Relaxed structures from a DFT study of interstitial Si in InN (P63mc)

They can include metastable forms and reference structures, such as a clean host or a free molecule. Learned potentials proposed many of the starting structures, and made any amorphous part.

A periodic cell (In36N36Si, charge +2), relaxed in r2SCAN:
73
Lattice="10.6423 0 0 5.3212 9.2165 0 0 0 11.4437" pbc="T T T"
Si 10.65 0.017 1.683
N 10.657 1.712 2.114
N 3.602 2.081 2.11
N 7.058 2.079 2.107
N 5.33 5.074 2.105
N 8.861 5.112 2.138
N 12.431 5.114 2.141
N 10.647 8.204 2.138
N 6.803 8.38 2.099
N 14.493 8.37 2.088
In 5.328 1.032 2.845
In 3.563 4.097 2.847
In 7.088 4.093 2.85
In 10.646 4.113 2.827
In 8.888 7.16 2.824
In 12.407 7.16 2.826
In 2.016 1.163 3.076
In 8.642 1.155 3.071
In 5.323 6.911 3.061
N 5.329 1.025 5
N 3.558 4.09 5.001
N 7.097 4.088 5.003
N 10.648 4.072 4.97
N 8.856 7.175 4.965
N 12.436 7.173 4.97
N 1.801 1.033 5.145
N 8.856 1.032 5.142
N 5.327 7.142 5.135
In 8.872 5.117 5.679
In 12.426 5.116 5.678
In 10.649 8.195 5.679
In 3.608 2.075 5.778
In 7.053 2.073 5.779
In 10.65 2.071 5.763
In 5.329 5.061 5.771
In 7.123 8.178 5.757
In 14.175 8.176 5.759
N 8.869 5.119 7.845
N 12.417 5.116 7.843
N 10.641 8.189 7.846
N 3.573 2.059 7.909
N 7.074 2.056 7.911
N 10.643 2.062 7.911
N 5.322 5.085 7.902
N 7.107 8.181 7.904
N 14.177 8.18 7.906
In 1.794 1.031 8.505
In 8.851 1.028 8.508
In 10.642 4.121 8.542
In 5.321 7.137 8.5
In 8.889 7.152 8.544
In 12.392 7.151 8.541
In 5.322 1.005 8.579
In 3.535 4.1 8.577
In 7.107 4.098 8.575
N 1.803 1.045 10.679
N 5.327 1.019 10.741
N 8.852 1.04 10.681
N 3.545 4.1 10.739
N 7.106 4.098 10.736
N 10.643 4.126 10.735
N 5.323 7.133 10.669
N 8.885 7.161 10.735
N 12.401 7.161 10.731
In 10.65 2.072 11.208
In 7.105 8.189 11.209
In 14.183 8.183 11.207
In 3.562 2.054 11.382
In 7.096 2.053 11.38
In 5.328 5.111 11.377
In 8.857 5.118 11.412
In 12.434 5.118 11.413
In 10.646 8.207 11.412

A periodic cell (In36N36Si, charge +2, atomic moments summing to 1.3 μB), relaxed in r2SCAN:
73
Lattice="10.6423 0 0 5.3212 9.2165 0 0 0 11.4437" pbc="T T T"
Si 5.322 9.21 1.653
N 10.65 1.709 2.132
N 3.59 2.07 2.112
N 7.06 2.073 2.111
N 5.327 5.072 2.109
N 8.858 5.11 2.133
N 12.432 5.112 2.136
N 10.646 8.208 2.135
N 6.811 8.363 2.143
N 14.477 8.356 2.142
In 5.325 1.036 2.845
In 3.561 4.09 2.845
In 7.088 4.09 2.849
In 10.643 4.106 2.814
In 8.886 7.158 2.81
In 12.403 7.158 2.814
In 1.996 1.152 3.075
In 8.653 1.152 3.073
In 5.324 6.91 3.075
N 5.328 1.032 5
N 3.559 4.096 5
N 7.096 4.097 5.004
N 10.649 4.075 4.956
N 8.855 7.182 4.952
N 12.442 7.182 4.955
N 1.799 1.038 5.149
N 8.855 1.038 5.148
N 5.328 7.144 5.148
In 8.875 5.122 5.671
In 12.426 5.121 5.67
In 10.65 8.199 5.67
In 3.606 2.081 5.774
In 7.053 2.081 5.774
In 10.649 2.079 5.764
In 5.328 5.063 5.779
In 7.125 8.181 5.761
In 14.176 8.182 5.761
N 8.872 5.119 7.837
N 12.416 5.118 7.836
N 10.644 8.189 7.836
N 3.573 2.06 7.906
N 7.071 2.061 7.905
N 10.643 2.062 7.91
N 5.323 5.089 7.911
N 7.111 8.179 7.906
N 14.178 8.181 7.907
In 1.794 1.03 8.502
In 8.848 1.032 8.502
In 10.643 4.121 8.545
In 5.323 7.143 8.507
In 8.894 7.151 8.546
In 12.394 7.151 8.544
In 5.321 1.006 8.575
In 3.534 4.102 8.577
In 7.111 4.102 8.574
N 1.816 1.042 10.67
N 5.327 1.022 10.737
N 8.836 1.045 10.668
N 3.548 4.101 10.739
N 7.106 4.1 10.734
N 10.648 4.113 10.736
N 5.328 7.131 10.675
N 8.892 7.159 10.737
N 12.407 7.161 10.735
In 10.648 2.051 11.215
In 7.11 8.19 11.221
In 14.189 8.191 11.218
In 3.56 2.055 11.383
In 7.093 2.057 11.382
In 5.329 5.112 11.381
In 8.864 5.114 11.406
In 12.432 5.115 11.408
In 10.65 8.209 11.407

A periodic cell (In36N36Si, charge +4), relaxed in r2SCAN:
73
Lattice="10.6423 0 0 5.3212 9.2165 0 0 0 11.4437" pbc="T T T"
In 11.794 2.703 1.123
N 3.328 2.047 2.031
N 12.31 4.931 2.032
N 7.067 2.024 2.106
N 5.291 5.099 2.149
N 8.833 5.093 2.147
N 7.058 8.168 2.14
N 10.601 8.165 2.147
N 14.159 8.176 2.105
In 5.274 1.013 2.766
In 8.809 0.988 2.837
N 10.699 2.074 2.81
In 3.548 4.096 2.847
In 7.057 4.071 2.831
In 5.285 7.143 2.827
In 8.82 7.137 2.811
In 12.386 7.131 2.769
In 1.866 0.789 3.159
In 10.494 4.284 3.155
N 5.276 1.017 4.931
N 12.389 7.131 4.934
N 8.804 0.984 5.042
N 3.525 4.082 4.996
N 7.083 4.09 4.99
N 8.836 7.148 4.984
N 5.313 7.157 4.987
N 1.806 0.968 5.302
In 10.607 2.027 5.345
N 10.614 4.149 5.301
In 7.036 2.051 5.642
In 14.166 8.138 5.641
In 10.615 8.176 5.626
In 3.605 2.076 5.75
In 5.311 5.113 5.67
In 8.764 5.159 5.784
In 12.471 5.155 5.752
In 7.077 8.077 5.786
N 7.054 2.067 7.811
N 5.331 5.121 7.838
N 14.192 8.14 7.81
N 10.618 8.175 7.809
N 3.587 2.067 7.923
N 8.829 5.133 7.947
N 12.457 5.142 7.925
N 7.092 8.14 7.949
In 8.737 0.943 8.377
In 1.855 0.975 8.358
In 10.647 4.182 8.357
In 5.348 0.981 8.521
N 10.627 2.034 8.483
In 12.397 7.21 8.519
In 3.592 4.118 8.559
In 7.061 4.085 8.576
In 5.297 7.139 8.577
In 8.884 7.169 8.623
Si 10.565 1.999 10.267
N 9.073 1.141 10.637
N 5.41 0.992 10.697
N 3.578 4.112 10.727
N 7.109 4.091 10.732
N 5.328 7.177 10.733
N 12.436 7.257 10.695
N 1.476 1.235 10.812
N 10.678 3.724 10.82
N 8.859 7.157 10.787
In 3.682 2.052 11.263
In 12.486 5.23 11.264
In 7.197 2.063 11.396
In 8.894 5.048 11.432
In 5.362 5.141 11.44
In 7.05 8.247 11.425
In 10.635 8.185 11.442
In 14.256 8.269 11.394

A periodic cell (In36N36Si), relaxed in r2SCAN:
73
Lattice="10.6423 0 0 5.3212 9.2165 0 0 0 11.4437" pbc="T T T"
In 3.509 2.026 0.056
In 14.357 8.287 0.063
Si 0.643 0.361 1.103
N 10.815 1.835 2.039
N 7.025 8.46 2.04
N 7.161 2.068 2.146
N 5.375 5.172 2.143
N 3.668 2.123 2.203
N 8.904 5.137 2.158
N 12.427 5.088 2.151
N 10.621 8.221 2.155
N 14.099 8.141 2.258
In 10.683 4.047 2.815
In 7.118 4.109 2.84
In 8.855 7.22 2.815
In 5.404 1.038 2.873
In 8.866 0.987 2.873
In 3.603 4.169 2.872
In 12.339 7.123 2.874
In 5.294 7.188 2.872
In 2.07 1.205 3.198
N 5.311 1.033 5.033
N 8.887 1.036 5.03
N 10.659 4.048 4.982
N 3.55 4.086 5.031
N 7.096 4.096 4.989
N 12.384 7.147 5.025
N 5.345 7.176 5.029
N 8.841 7.2 4.981
N 1.799 1.037 5.246
In 8.877 5.121 5.617
In 7.093 2.063 5.688
In 5.335 5.111 5.692
In 12.424 5.113 5.706
In 10.644 8.201 5.704
In 14.169 8.177 5.654
In 3.614 2.088 5.85
In 10.62 2.056 5.81
In 7.097 8.166 5.807
N 7.039 2.061 7.839
N 5.309 5.061 7.846
N 8.856 5.111 7.785
N 14.189 8.185 7.808
N 12.446 5.142 7.871
N 10.68 8.202 7.867
N 3.509 2.023 8.005
N 10.62 2.059 8.012
N 7.102 8.163 8.009
In 8.776 0.991 8.48
In 7.1 4.095 8.54
In 10.649 4.18 8.489
In 5.257 7.1 8.485
In 8.951 7.126 8.491
In 1.738 0.999 8.632
In 5.316 1.011 8.602
In 3.538 4.093 8.605
In 12.448 7.182 8.592
N 8.707 1.059 10.623
N 5.287 7.02 10.629
N 7.114 4.106 10.716
N 10.677 4.246 10.666
N 9.03 7.119 10.67
N 5.256 1.024 10.765
N 3.518 4.039 10.767
N 12.544 7.238 10.768
N 1.635 0.932 11.065
In 10.388 2.246 11.053
In 7.159 7.874 11.059
In 7.014 2.071 11.424
In 5.303 5.043 11.422
In 8.874 5.119 11.438
In 12.472 5.191 11.435
In 10.742 8.205 11.437

A periodic cell (In36N36Si, charge +1, atomic moments summing to 0.6 μB), relaxed in r2SCAN:
73
Lattice="10.6423 0 0 5.3212 9.2165 0 0 0 11.4437" pbc="T T T"
Si 0.01 0.001 1.635
N 10.654 1.715 2.134
N 3.595 2.075 2.115
N 7.063 2.075 2.112
N 5.329 5.076 2.111
N 8.861 5.113 2.137
N 12.43 5.115 2.14
N 10.647 8.207 2.138
N 6.818 8.366 2.145
N 14.48 8.359 2.136
In 5.328 1.032 2.844
In 3.56 4.095 2.845
In 7.092 4.093 2.849
In 10.645 4.098 2.815
In 8.878 7.164 2.811
In 12.415 7.165 2.814
In 1.997 1.155 3.077
In 8.661 1.151 3.07
In 5.326 6.92 3.07
N 5.327 1.026 5
N 3.556 4.093 5
N 7.096 4.092 5.004
N 10.648 4.073 4.962
N 8.856 7.177 4.958
N 12.437 7.176 4.96
N 8.855 1.034 5.149
N 5.326 7.139 5.148
N 1.8 1.035 5.153
In 8.876 5.119 5.673
In 12.423 5.119 5.673
In 10.649 8.193 5.674
In 3.608 2.078 5.773
In 7.052 2.075 5.771
In 10.649 2.076 5.763
In 5.327 5.06 5.774
In 7.125 8.177 5.756
In 14.173 8.177 5.756
N 8.871 5.119 7.841
N 12.417 5.118 7.841
N 10.644 8.189 7.842
N 3.576 2.062 7.904
N 7.07 2.061 7.902
N 10.644 2.063 7.909
N 5.323 5.085 7.905
N 7.111 8.18 7.902
N 14.177 8.18 7.902
In 1.796 1.031 8.496
In 8.847 1.03 8.496
In 10.643 4.121 8.548
In 5.322 7.14 8.499
In 8.891 7.151 8.549
In 12.395 7.151 8.547
In 5.322 1.005 8.577
In 3.534 4.101 8.579
In 7.11 4.1 8.576
N 1.82 1.05 10.661
N 5.325 1.022 10.739
N 8.831 1.048 10.659
N 3.545 4.101 10.74
N 7.104 4.101 10.737
N 10.644 4.115 10.737
N 5.324 7.124 10.661
N 8.885 7.163 10.737
N 12.406 7.164 10.735
In 10.647 2.05 11.216
In 7.1 8.195 11.223
In 14.193 8.195 11.223
In 3.561 2.056 11.387
In 7.092 2.057 11.384
In 5.327 5.113 11.382
In 8.861 5.117 11.413
In 12.43 5.119 11.414
In 10.647 8.207 11.412

A periodic cell (In36N36Si, charge +3, atomic moments summing to 0.7 μB), relaxed in r2SCAN:
73
Lattice="10.6423 0 0 5.3212 9.2165 0 0 0 11.4437" pbc="T T T"
Si 1.774 1.02 1.399
N 10.962 1.84 2.099
N 3.219 1.851 2.086
N 12.401 5.111 2.138
N 10.631 8.175 2.141
N 14.178 8.18 2.141
N 7.082 8.566 2.096
N 7.079 2.031 2.15
N 5.302 5.106 2.152
N 8.858 5.106 2.157
In 5.254 0.997 2.785
In 8.899 1 2.785
In 3.492 4.04 2.787
In 10.666 4.046 2.793
In 7.078 4.081 2.849
In 5.32 7.198 2.783
In 8.844 7.201 2.79
In 12.404 7.154 2.845
In 1.701 0.942 3.773
N 5.27 1.035 4.953
N 8.912 1.041 4.955
N 3.532 4.046 4.956
N 10.644 4.047 4.966
N 7.088 4.091 4.994
N 5.362 7.199 4.957
N 8.825 7.195 4.966
N 12.415 7.166 4.993
In 7.088 2.035 5.617
In 5.307 5.119 5.614
In 8.869 5.119 5.618
In 12.412 5.113 5.645
In 10.635 8.191 5.641
In 14.195 8.194 5.638
N 1.76 1.008 5.782
In 3.69 2.131 5.902
In 10.475 2.145 5.936
In 7.096 7.988 5.954
N 7.086 2.043 7.79
N 5.314 5.114 7.788
N 8.857 5.113 7.793
N 12.408 5.12 7.812
N 10.638 8.186 7.807
N 14.181 8.188 7.803
N 3.596 2.076 8.083
N 10.578 2.079 8.12
N 7.09 8.124 8.142
In 1.769 1.026 8.304
In 5.395 0.971 8.55
In 7.083 4.089 8.486
In 3.54 4.185 8.55
In 12.41 7.165 8.496
In 8.769 0.969 8.554
In 10.633 4.196 8.558
In 5.218 7.107 8.554
In 8.958 7.106 8.559
N 5.375 0.977 10.72
N 8.804 0.981 10.724
N 7.086 4.091 10.673
N 3.535 4.169 10.721
N 10.637 4.171 10.73
N 5.249 7.133 10.725
N 8.932 7.127 10.73
N 12.412 7.166 10.672
In 7.091 8.035 11.047
N 1.772 1.023 11.1
In 3.693 2.134 11.109
In 10.499 2.127 11.083
In 7.089 2.07 11.428
In 5.339 5.104 11.431
In 8.833 5.101 11.437
In 12.411 5.161 11.429
In 10.675 8.168 11.432
In 14.15 8.171 11.43

A periodic cell (In36N36Si, charge +4), relaxed in r2SCAN:
73
Lattice="10.6423 0 0 5.3212 9.2165 0 0 0 11.4437" pbc="T T T"
In 7.069 8.085 0.01
In 3.6 2.025 0.088
In 7.068 2.004 0.053
In 10.584 2.013 0.072
N 8.849 4.972 2.082
N 10.708 8.191 2.086
N 14.166 8.163 2.133
N 7.053 2.016 2.226
N 10.569 2.01 2.239
N 5.306 5.08 2.16
N 12.425 5.064 2.167
N 3.55 2.027 2.252
N 7.11 8.105 2.324
In 9.058 6.997 2.574
In 1.738 1.069 2.74
In 10.639 4.078 2.821
In 5.2 7.088 2.808
In 12.404 7.112 2.815
In 5.303 0.965 2.906
In 8.8 0.968 2.882
In 3.554 4.07 2.923
In 7.068 4.064 2.888
In 7.353 8.02 4.677
N 9.097 6.993 4.815
N 10.641 4.149 4.986
N 12.366 7.095 5.004
N 1.693 0.913 5.107
N 5.273 0.977 5.076
N 8.833 0.958 5.099
N 3.599 4.086 5.114
N 7.051 4.113 5.082
N 5.351 7.261 5.092
In 10.539 2.188 5.572
In 7.032 2.042 5.736
In 8.852 5.086 5.738
In 12.43 5.071 5.727
In 14.021 8.098 5.677
In 10.635 8.158 5.748
In 3.517 2.012 5.781
In 5.333 5.185 5.85
In 5.82 8.946 6.751
N 10.705 1.803 7.811
N 7.098 2.017 7.902
N 8.882 5.049 7.898
N 12.429 5.05 7.88
N 10.638 8.126 7.919
N 3.547 2.027 7.952
N 14.566 8.012 8.003
N 5.33 5.416 8.086
N 6.811 8.001 8.35
In 5.332 0.983 8.605
In 10.665 4 8.552
In 3.568 4.11 8.632
In 7.083 4.083 8.612
In 8.837 7.088 8.629
In 12.444 7.074 8.589
In 8.838 0.989 8.665
Si 5.328 7.063 8.792
In 1.88 1.063 8.9
N 5.278 7.078 10.562
N 10.66 4 10.707
N 12.431 7.097 10.723
N 5.314 0.995 10.755
N 8.846 0.979 10.792
N 3.542 4.032 10.774
N 7.068 4.027 10.751
N 8.862 7.102 10.811
N 1.769 0.969 11.004
In 5.309 5.043 11.435
In 8.868 5.006 11.366
In 12.415 5.051 11.437
In 14.169 8.14 11.409
In 10.674 8.168 11.369

A periodic cell (In70N70Si, charge +4), relaxed in r2SCAN:
141
Lattice="10.6423 6.1444 -5.7219 3.5474 12.2887 5.7219 12.4161 -3.0722 5.7219" pbc="T T T"
N 12.41 5.125 -3.557
N 8.9 5.165 -3.606
N 10.725 8.237 -3.092
In 7.134 4.124 -2.904
In 10.631 4.096 -2.872
In 8.884 7.175 -2.844
In 12.467 7.008 -2.58
N 7.117 4.106 -0.73
N 10.655 4.108 -0.703
N 14.219 4.115 -0.704
N 17.814 4.124 -0.724
N 8.871 7.168 -0.674
N 15.96 7.196 -0.74
N 14.2 10.244 -0.687
N 12.442 13.293 -0.738
N 12.464 7.144 -0.487
N 10.648 10.291 -0.488
In 3.718 2.073 -0.14
In 7.128 2.077 -0.015
In 10.625 2.071 -0.022
In 14.247 2.074 -0.043
In 8.882 5.128 0.01
In 16.013 5.142 -0.048
In 19.599 5.135 -0.044
In 5.376 5.15 -0.021
In 7.11 8.197 0.01
In 10.636 8.187 0.032
In 17.751 8.193 -0.019
In 15.981 11.273 0.024
In 14.2 14.346 -0.017
In 12.433 5.064 0.066
In 14.238 8.217 0.073
In 8.831 11.304 0.066
In 12.463 11.291 0.073
In 1.162 2.716 0.998
N 3.358 2.068 2.04
N 1.699 4.945 2.041
N 7.054 2.061 2.149
N 17.78 2.071 2.126
N 5.306 5.11 2.146
N 16.011 5.141 2.122
N 19.567 5.122 2.115
N 10.686 14.365 2.123
N 5.289 -0.999 2.151
N 10.614 2.055 2.162
N 14.239 2.084 2.154
N 8.861 5.112 2.179
N 12.406 5.096 2.213
N 7.084 8.187 2.179
N 10.626 8.181 2.193
N 14.204 8.2 2.23
N 17.754 8.199 2.157
N 21.288 8.182 2.165
N 8.845 11.266 2.213
N 12.431 11.27 2.23
N 15.967 11.265 2.215
N 19.512 11.263 2.176
N 14.206 14.345 2.158
N 17.738 14.335 2.176
In 12.436 1.162 2.713
In 5.278 1.043 2.818
In 8.832 1.032 2.845
In 16.024 1.058 2.79
In 17.782 4.114 2.817
In 14.235 4.16 2.803
In 12.403 7.165 2.844
In 15.992 7.171 2.85
In 19.507 7.156 2.849
In 10.635 10.229 2.844
In 21.276 10.24 2.845
In 8.948 13.318 2.802
In 12.434 13.333 2.85
In 19.521 13.317 2.833
In 17.734 16.375 2.844
In 3.563 4.103 2.882
In 7.085 4.103 2.869
In 10.621 4.102 2.889
In 5.323 7.154 2.87
In 8.857 7.16 2.877
In 7.091 10.217 2.888
In 14.193 10.24 2.897
In 17.753 10.235 2.858
In 15.968 13.326 2.859
In 22.947 7.289 3.141
Si 12.307 -1.091 4.474
N 10.84 -1.938 4.88
N 13.864 -1.85 5.022
N 12.428 0.639 5.022
N 8.889 1.023 5.004
N 15.994 1.04 4.971
N 7.096 4.096 5.035
N 17.758 4.107 4.991
N 14.193 4.157 4.975
N 5.324 7.167 5.035
N 8.853 7.157 5.047
N 12.398 7.151 5.012
N 15.982 7.161 5.014
N 19.53 7.17 5.018
N 10.621 10.229 5.012
N 3.559 10.255 5.005
N 21.319 10.253 5.019
N 8.926 13.281 4.975
N 12.422 13.328 5.015
N 19.553 13.335 5.012
N 23.123 13.361 4.998
N 10.665 4.008 5.054
N 14.184 10.234 5.11
N 17.759 10.245 5.089
N 7.032 10.3 5.054
N 15.98 13.325 5.089
In 14.299 2.18 5.584
In 15.967 11.264 5.575
In 10.673 1.954 5.732
In 8.878 5.097 5.723
In 12.392 5.121 5.707
In 16.007 5.131 5.707
In 14.184 8.134 5.667
In 7.081 8.21 5.724
In 10.635 8.185 5.704
In 17.75 8.162 5.699
In 8.86 11.24 5.706
In 5.258 11.334 5.732
In 12.366 11.285 5.667
In 19.564 11.298 5.679
In 23.105 11.294 5.676
In 21.336 14.363 5.679
In 24.891 14.402 5.679
N 14.185 8.113 7.834
N 12.347 11.297 7.833
N 12.424 5.077 7.873
N 15.956 5.075 7.871
N 10.652 8.196 7.875
N 17.731 8.162 7.883
N 19.567 11.287 7.876
In 14.001 10.129 8.383
In 17.868 10.186 8.433
N 15.939 11.249 8.39
In 14.187 4.046 8.542
In 12.4 7.126 8.556
In 15.955 7.129 8.567
In 10.6 10.244 8.556

A periodic cell (In36N36Si, charge +4), relaxed in HSE06:
73
Lattice="10.6423 0 0 5.3212 9.2165 0 0 0 11.4437" pbc="T T T"
In 11.792 2.706 1.11
N 3.337 2.053 2.038
N 12.319 4.936 2.042
N 7.064 2.028 2.106
N 5.282 5.093 2.138
N 8.817 5.108 2.149
N 7.062 8.146 2.145
N 10.606 8.168 2.137
N 14.162 8.171 2.103
In 5.29 1.005 2.783
In 8.807 0.985 2.816
N 10.696 2.073 2.784
In 7.046 4.074 2.836
In 5.282 7.132 2.835
In 8.833 7.144 2.83
In 12.388 7.147 2.784
In 3.544 4.092 2.859
In 1.871 0.784 3.112
In 10.489 4.292 3.114
N 5.287 1.017 4.943
N 12.395 7.14 4.944
N 8.81 0.987 5.019
N 3.53 4.084 5.006
N 7.08 4.092 4.994
N 5.312 7.153 4.993
N 8.846 7.151 4.999
N 1.807 0.967 5.24
N 10.615 4.147 5.242
In 10.618 2.029 5.254
In 3.595 2.067 5.733
In 7.05 2.053 5.651
In 5.313 5.113 5.688
In 12.458 5.151 5.733
In 14.174 8.148 5.651
In 10.621 8.179 5.653
In 8.777 5.151 5.771
In 7.078 8.091 5.77
N 7.057 2.061 7.821
N 14.187 8.146 7.821
N 10.622 8.177 7.83
N 3.574 2.06 7.907
N 5.331 5.12 7.854
N 8.84 5.127 7.935
N 12.444 5.132 7.906
N 7.09 8.157 7.934
In 8.735 0.943 8.406
In 1.846 0.984 8.389
In 10.648 4.172 8.388
In 5.34 0.987 8.521
N 10.623 2.032 8.524
In 3.582 4.113 8.545
In 12.397 7.197 8.521
In 7.069 4.085 8.574
In 5.302 7.145 8.574
In 8.878 7.169 8.613
Si 10.552 1.992 10.297
N 5.402 0.998 10.697
N 9.055 1.13 10.651
N 3.575 4.11 10.713
N 7.114 4.094 10.731
N 5.331 7.181 10.731
N 12.436 7.247 10.697
N 8.856 7.156 10.777
N 1.464 1.234 10.858
N 10.673 3.715 10.863
In 3.697 2.064 11.291
In 12.507 5.239 11.294
In 7.188 2.069 11.397
In 5.36 5.141 11.427
In 8.889 5.056 11.437
In 7.052 8.237 11.434
In 10.632 8.184 11.428
In 14.255 8.26 11.395

A periodic cell (In36N36Si, charge +3, net moment 1 μB), relaxed in HSE06:
73
Lattice="10.6423 0 0 5.3212 9.2165 0 0 0 11.4437" pbc="T T T"
In 11.798 2.704 1.114
N 3.337 2.053 2.035
N 12.32 4.937 2.042
N 7.068 2.028 2.106
N 5.285 5.094 2.14
N 10.608 8.17 2.137
N 14.163 8.171 2.105
N 8.821 5.104 2.151
N 7.062 8.15 2.151
In 5.284 1.009 2.78
In 8.811 0.985 2.817
N 10.698 2.073 2.782
In 7.049 4.072 2.837
In 5.282 7.133 2.836
In 8.835 7.143 2.827
In 12.387 7.139 2.78
In 3.544 4.091 2.857
In 1.869 0.789 3.121
In 10.494 4.286 3.118
N 5.286 1.016 4.942
N 12.392 7.141 4.943
N 8.808 0.986 5.022
N 3.529 4.085 5.005
N 7.078 4.09 4.995
N 5.309 7.153 4.995
N 8.844 7.152 4.997
N 1.804 0.966 5.254
In 10.615 2.028 5.28
N 10.611 4.146 5.253
In 3.598 2.068 5.732
In 7.046 2.051 5.653
In 5.312 5.113 5.688
In 12.46 5.153 5.732
In 14.17 8.146 5.653
In 10.621 8.18 5.652
In 8.771 5.155 5.772
In 7.077 8.086 5.774
N 7.058 2.065 7.821
N 14.189 8.147 7.822
N 10.622 8.178 7.83
N 3.577 2.063 7.905
N 5.333 5.123 7.853
N 8.838 5.132 7.934
N 12.444 5.135 7.905
N 7.092 8.153 7.934
In 8.735 0.943 8.401
In 1.85 0.98 8.385
In 10.646 4.176 8.384
In 5.341 0.988 8.523
N 10.625 2.032 8.509
In 3.584 4.116 8.544
In 12.397 7.2 8.523
In 7.07 4.086 8.577
In 5.303 7.145 8.577
In 8.88 7.171 8.62
Si 10.555 1.992 10.287
N 9.059 1.132 10.645
N 5.402 0.999 10.697
N 3.575 4.113 10.708
N 7.113 4.096 10.734
N 5.331 7.18 10.734
N 12.435 7.247 10.697
N 1.465 1.231 10.84
N 10.674 3.714 10.848
N 8.853 7.155 10.783
In 3.688 2.062 11.28
In 12.498 5.232 11.287
In 7.189 2.068 11.396
In 5.357 5.138 11.428
In 8.895 5.052 11.436
In 7.051 8.242 11.436
In 10.631 8.185 11.429
In 14.255 8.26 11.396

A periodic cell (In36N36Si, charge +2), relaxed in HSE06:
73
Lattice="10.6423 0 0 5.3212 9.2165 0 0 0 11.4437" pbc="T T T"
Si 0.009 0.015 1.694
N 10.656 1.708 2.111
N 3.599 2.077 2.121
N 7.06 2.075 2.12
N 5.329 5.076 2.12
N 8.865 5.113 2.137
N 12.426 5.115 2.14
N 10.646 8.198 2.138
N 6.803 8.38 2.095
N 14.494 8.371 2.083
In 5.328 1.027 2.848
In 3.559 4.096 2.849
In 10.645 4.126 2.837
In 8.899 7.15 2.834
In 12.395 7.152 2.836
In 7.092 4.093 2.852
In 8.652 1.148 3.063
In 2.005 1.155 3.068
In 5.323 6.923 3.052
N 5.327 1.023 5.002
N 3.555 4.093 5.003
N 7.098 4.092 5.006
N 10.648 4.079 4.974
N 8.861 7.172 4.97
N 12.431 7.171 4.974
N 1.804 1.035 5.137
N 8.851 1.034 5.133
N 5.326 7.14 5.126
In 8.87 5.116 5.691
In 12.427 5.116 5.691
In 7.122 8.178 5.747
In 10.648 8.197 5.692
In 14.176 8.178 5.747
In 3.606 2.076 5.774
In 7.053 2.074 5.774
In 10.649 2.07 5.751
In 5.328 5.064 5.769
N 3.575 2.06 7.903
N 7.072 2.058 7.904
N 10.644 2.06 7.899
N 5.323 5.085 7.898
N 8.867 5.117 7.853
N 12.421 5.115 7.852
N 7.107 8.182 7.894
N 10.642 8.193 7.855
N 14.178 8.181 7.895
In 1.796 1.032 8.502
In 8.85 1.03 8.503
In 10.642 4.119 8.539
In 5.322 7.138 8.499
In 8.889 7.153 8.54
In 12.394 7.152 8.538
In 5.322 1.009 8.586
In 3.539 4.098 8.583
In 7.105 4.097 8.583
N 1.803 1.044 10.674
N 5.328 1.022 10.748
N 8.853 1.039 10.674
N 3.548 4.099 10.745
N 7.103 4.098 10.744
N 10.645 4.125 10.731
N 5.323 7.135 10.665
N 8.886 7.161 10.73
N 12.401 7.16 10.727
In 10.65 2.072 11.205
In 7.106 8.188 11.206
In 14.182 8.182 11.205
In 3.559 2.053 11.389
In 7.099 2.051 11.388
In 5.327 5.116 11.386
In 8.86 5.118 11.407
In 12.434 5.118 11.408
In 10.646 8.206 11.406

A periodic cell (In36N36Si), relaxed in HSE06:
73
Lattice="10.6423 0 0 5.3212 9.2165 0 0 0 11.4437" pbc="T T T"
In 3.514 2.026 0.06
In 14.361 8.289 0.056
Si 0.636 0.359 1.116
N 10.81 1.833 2.052
N 7.162 2.063 2.146
N 5.369 5.172 2.142
N 7.016 8.454 2.053
N 3.662 2.116 2.211
N 8.9 5.136 2.15
N 12.427 5.089 2.153
N 14.104 8.145 2.249
N 10.621 8.219 2.156
In 7.115 4.107 2.834
In 10.68 4.059 2.817
In 8.861 7.214 2.815
In 5.405 1.038 2.875
In 8.866 0.982 2.877
In 3.602 4.165 2.873
In 12.349 7.128 2.87
In 5.287 7.187 2.874
In 2.058 1.195 3.19
N 5.314 1.032 5.035
N 8.887 1.036 5.032
N 3.55 4.088 5.032
N 7.098 4.098 4.984
N 10.657 4.055 4.981
N 12.387 7.15 5.023
N 5.343 7.176 5.03
N 8.843 7.197 4.979
N 1.802 1.039 5.237
In 8.874 5.121 5.627
In 7.095 2.064 5.689
In 5.335 5.111 5.692
In 12.424 5.116 5.709
In 10.645 8.2 5.707
In 14.171 8.179 5.663
In 3.614 2.088 5.845
In 10.622 2.059 5.796
In 7.096 8.167 5.793
N 7.043 2.06 7.84
N 5.309 5.064 7.844
N 8.859 5.112 7.795
N 14.188 8.185 7.817
N 12.445 5.141 7.874
N 10.678 8.202 7.871
N 3.513 2.025 7.999
N 10.626 2.058 7.997
N 7.102 8.167 7.994
In 8.782 0.996 8.481
In 7.098 4.095 8.541
In 10.65 4.174 8.491
In 5.263 7.102 8.486
In 8.945 7.13 8.494
In 1.742 1.001 8.61
In 5.316 1.013 8.604
In 3.54 4.093 8.606
In 12.447 7.182 8.596
N 8.717 1.066 10.621
N 5.295 7.022 10.627
N 7.113 4.103 10.716
N 10.673 4.234 10.671
N 9.016 7.121 10.673
N 5.26 1.024 10.767
N 3.519 4.041 10.769
N 12.536 7.235 10.77
N 1.64 0.934 11.081
In 10.398 2.235 11.059
In 7.153 7.884 11.063
In 7.021 2.069 11.422
In 5.305 5.048 11.419
In 8.872 5.119 11.432
In 12.47 5.188 11.435
In 10.735 8.204 11.437
